Relaxed structures: InGaAl2N4

One point defect at a time was put into InGaAl2N4: Ga-on-Al antisite (site 1 of 2); Al-on-In antisite. The perfect cell has 32 atoms. Its lattice was held, and the atoms relaxed.

A neutral Ga-on-Al antisite (site 1 of 2) in InGaAl2N4 (Pm), 32-atom cell, relaxed in PBEsol (Quantum ESPRESSO):
32
Lattice="-5.2235 0 -5.5914 5.2597 0 -5.6251 -5.2416 -6.4374 0.0169" pbc="T T T"
N -3.252 -3.182 -10.15
Ga 0.03 -0.003 -10.24
Ga -2.593 -4.828 -9.335
Al -2.6 -1.604 -9.331
N -0.678 -1.613 -9.311
N 1.904 -1.604 -7.654
N -3.353 -4.828 -7.594
N -3.338 -1.614 -7.637
Al -5.21 -4.828 -7.491
Al 0.044 -1.61 -7.514
N -0.437 -3.219 -6.57
N -0.44 -0.004 -6.565
N -5.681 -3.215 -6.548
In -2.585 -3.213 -6.527
In -2.587 -0.007 -6.538
In 2.657 -0.005 -6.544
Ga -5.211 -3.212 -4.617
Ga 0.012 -3.216 -4.632
Ga 0.031 -0.006 -4.634
N -3.245 -6.436 -4.518
N -3.245 -3.22 -4.518
N -3.27 -0.037 -4.542
N -5.884 -4.828 -3.687
Al -2.619 -4.828 -3.723
N -0.693 -4.828 -3.703
Al -2.618 -1.615 -3.723
N -0.696 -1.606 -3.702
N -3.345 -4.828 -2.021
Al -5.205 -4.828 -1.88
Al 0.026 -1.609 -1.906
N -0.456 0 -0.961
In -2.605 -3.212 -0.929
